Relaxed structures: Ta2Co

Biaxial strain was applied to Ta2Co in the (001) plane. Positive strain is tensile. The atoms and the rest of the lattice relaxed, so that the only stress is the imposed one.

Ta2Co (I4/mcm), -2% biaxial strain in the (001) plane, relaxed in PBE (VASP):
{"group": "I4/mcm", "cell": {"a": 6.003, "c": 5.055}, "sites": [["Co", "4a", 0, 0, 0.25], ["Ta", "8h", 0.1613, 0.3387, 0.5]]}

Ta2Co (I4/mcm), -1% biaxial strain in the (001) plane, relaxed in PBE (VASP):
{"group": "I4/mcm", "cell": {"a": 6.065, "c": 5.015}, "sites": [["Co", "4a", 0, 0, 0.25], ["Ta", "8h", 0.1612, 0.3388, 0.5]]}

Ta2Co (I4/mcm), +1% biaxial strain in the (001) plane, relaxed in PBE (VASP):
{"group": "I4/mcm", "cell": {"a": 6.187, "c": 4.937}, "sites": [["Co", "4a", 0, 0, 0.25], ["Ta", "8h", 0.161, 0.339, 0]]}

Ta2Co (I4/mcm), +2% biaxial strain in the (001) plane, relaxed in PBE (VASP):
{"group": "I4/mcm", "cell": {"a": 6.248, "c": 4.897}, "sites": [["Co", "4a", 0, 0, 0.25], ["Ta", "8h", 0.1608, 0.3392, 0]]}

Ta2Co (I4/mcm), +2% biaxial strain in the (001) plane, other dimensions held, relaxed in PBE (VASP):
{"group": "I4/mcm", "cell": {"a": 6.248, "c": 4.976}, "sites": [["Co", "4a", 0, 0, 0.25], ["Ta", "8h", 0.1612, 0.3388, 0]]}
